Relaxed structures: CoPd5Si3

In CoPd5Si3, every Co atom was replaced by Ni or Ir. Each began in the structure of CoPd5Si3, and the atoms and the lattice relaxed within its symmetry.

CoPd5Si3 (I-4m2), relaxed in r2SCAN (our DFT code):
{"group": "I-4m2", "cell": {"a": 3.966, "c": 16.795}, "sites": [["Co", "2d", 0, 0.5, 0.75], ["Pd", "2c", 0, 0.5, 0.25], ["Pd", "4f", 0, 0.5, 0.0832], ["Pd", "4f", 0, 0.5, 0.5866], ["Si", "2a", 0, 0, 0], ["Si", "4e", 0, 0, 0.3261]]}

CoPd5Si3 (I-4m2), relaxed in BEEF-vdW (VASP):
{"group": "I-4m2", "cell": {"a": 4.023, "c": 16.995}, "sites": [["Co", "2d", 0, 0.5, 0.75], ["Pd", "2c", 0, 0.5, 0.25], ["Pd", "4f", 0, 0.5, 0.0832], ["Pd", "4f", 0, 0.5, 0.5868], ["Si", "2a", 0, 0, 0], ["Si", "4e", 0, 0, 0.326]]}

CoPd5Si3 (I-4m2), relaxed in LDA (VASP):
{"group": "I-4m2", "cell": {"a": 3.925, "c": 16.609}, "sites": [["Co", "2d", 0, 0.5, 0.75], ["Pd", "2c", 0, 0.5, 0.25], ["Pd", "4f", 0, 0.5, 0.0836], ["Pd", "4f", 0, 0.5, 0.5864], ["Si", "2a", 0, 0, 0], ["Si", "4e", 0, 0, 0.3263]]}

CoPd5Si3 (I-4m2), relaxed in r2SCAN+rVV10 (our DFT code):
{"group": "I-4m2", "cell": {"a": 3.953, "c": 16.747}, "sites": [["Co", "2d", 0, 0.5, 0.75], ["Pd", "2c", 0, 0.5, 0.25], ["Pd", "4f", 0, 0.5, 0.0833], ["Pd", "4f", 0, 0.5, 0.5866], ["Si", "2a", 0, 0, 0], ["Si", "4e", 0, 0, 0.3261]]}

CoPd5Si3 (I-4m2), relaxed in HISS (our DFT code):
{"group": "I-4m2", "cell": {"a": 3.935, "c": 16.743}, "sites": [["Co", "2d", 0, 0.5, 0.75], ["Pd", "2c", 0, 0.5, 0.25], ["Pd", "4f", 0, 0.5, 0.0827], ["Pd", "4f", 0, 0.5, 0.5871], ["Si", "2a", 0, 0, 0], ["Si", "4e", 0, 0, 0.325]]}

CoPd5Si3 (I-4m2), relaxed in vdW-DF-cx (SIESTA):
{"group": "I-4m2", "cell": {"a": 3.971, "c": 16.789}, "sites": [["Co", "2d", 0, 0.5, 0.75], ["Pd", "2c", 0, 0.5, 0.25], ["Pd", "4f", 0, 0.5, 0.0833], ["Pd", "4f", 0, 0.5, 0.5866], ["Si", "2a", 0, 0, 0], ["Si", "4e", 0, 0, 0.3264]]}

NiPd5Si3 (I-4m2), relaxed in PBEsol (our DFT code):
{"group": "I-4m2", "cell": {"a": 3.992, "c": 16.498}, "sites": [["Ni", "2d", 0, 0.5, 0.75], ["Pd", "2c", 0, 0.5, 0.25], ["Pd", "4f", 0, 0.5, 0.0832], ["Pd", "4f", 0, 0.5, 0.5869], ["Si", "2a", 0, 0, 0], ["Si", "4e", 0, 0, 0.3276]]}

NiPd5Si3 (I-4m2), relaxed in r2SCAN+rVV10 (our DFT code):
{"group": "I-4m2", "cell": {"a": 3.999, "c": 16.522}, "sites": [["Ni", "2d", 0, 0.5, 0.75], ["Pd", "2c", 0, 0.5, 0.25], ["Pd", "4f", 0, 0.5, 0.083], ["Pd", "4f", 0, 0.5, 0.5871], ["Si", "2a", 0, 0, 0], ["Si", "4e", 0, 0, 0.3274]]}

NiPd5Si3 (I-4m2), relaxed in HISS (our DFT code):
{"group": "I-4m2", "cell": {"a": 3.992, "c": 16.486}, "sites": [["Ni", "2d", 0, 0.5, 0.75], ["Pd", "2c", 0, 0.5, 0.25], ["Pd", "4f", 0, 0.5, 0.0829], ["Pd", "4f", 0, 0.5, 0.5872], ["Si", "2a", 0, 0, 0], ["Si", "4e", 0, 0, 0.3266]]}

IrPd5Si3 (I-4m2), relaxed in PBEsol (our DFT code):
{"group": "I-4m2", "cell": {"a": 3.989, "c": 16.884}, "sites": [["Ir", "2d", 0, 0.5, 0.75], ["Pd", "2c", 0, 0.5, 0.25], ["Pd", "4f", 0, 0.5, 0.0832], ["Pd", "4f", 0, 0.5, 0.5832], ["Si", "2a", 0, 0, 0], ["Si", "4e", 0, 0, 0.3294]]}

IrPd5Si3 (I-4m2), relaxed in BEEF-vdW (VASP):
{"group": "I-4m2", "cell": {"a": 4.06, "c": 17.175}, "sites": [["Ir", "2d", 0, 0.5, 0.75], ["Pd", "2c", 0, 0.5, 0.25], ["Pd", "4f", 0, 0.5, 0.0832], ["Pd", "4f", 0, 0.5, 0.5834], ["Si", "2a", 0, 0, 0], ["Si", "4e", 0, 0, 0.3286]]}

IrPd5Si3 (I-4m2), relaxed in LDA (VASP):
{"group": "I-4m2", "cell": {"a": 3.97, "c": 16.792}, "sites": [["Ir", "2d", 0, 0.5, 0.75], ["Pd", "2c", 0, 0.5, 0.25], ["Pd", "4f", 0, 0.5, 0.0832], ["Pd", "4f", 0, 0.5, 0.5831], ["Si", "2a", 0, 0, 0], ["Si", "4e", 0, 0, 0.3298]]}

IrPd5Si3 (I-4m2), relaxed in r2SCAN+rVV10 (our DFT code):
{"group": "I-4m2", "cell": {"a": 3.996, "c": 16.913}, "sites": [["Ir", "2d", 0, 0.5, 0.75], ["Pd", "2c", 0, 0.5, 0.25], ["Pd", "4f", 0, 0.5, 0.0832], ["Pd", "4f", 0, 0.5, 0.5832], ["Si", "2a", 0, 0, 0], ["Si", "4e", 0, 0, 0.3291]]}

IrPd5Si3 (I-4m2), relaxed in HSE06 (our DFT code):
{"group": "I-4m2", "cell": {"a": 3.993, "c": 16.962}, "sites": [["Ir", "2d", 0, 0.5, 0.75], ["Pd", "2c", 0, 0.5, 0.25], ["Pd", "4f", 0, 0.5, 0.0829], ["Pd", "4f", 0, 0.5, 0.5835], ["Si", "2a", 0, 0, 0], ["Si", "4e", 0, 0, 0.3283]]}

IrPd5Si3 (I-4m2), relaxed in HISS (our DFT code):
{"group": "I-4m2", "cell": {"a": 3.981, "c": 16.925}, "sites": [["Ir", "2d", 0, 0.5, 0.75], ["Pd", "2c", 0, 0.5, 0.25], ["Pd", "4f", 0, 0.5, 0.0827], ["Pd", "4f", 0, 0.5, 0.5836], ["Si", "2a", 0, 0, 0], ["Si", "4e", 0, 0, 0.3279]]}

IrPd5Si3 (I-4m2), relaxed in vdW-DF-cx (SIESTA):
{"group": "I-4m2", "cell": {"a": 4.014, "c": 16.95}, "sites": [["Ir", "2d", 0, 0.5, 0.75], ["Pd", "2c", 0, 0.5, 0.25], ["Pd", "4f", 0, 0.5, 0.0832], ["Pd", "4f", 0, 0.5, 0.5831], ["Si", "2a", 0, 0, 0], ["Si", "4e", 0, 0, 0.3296]]}
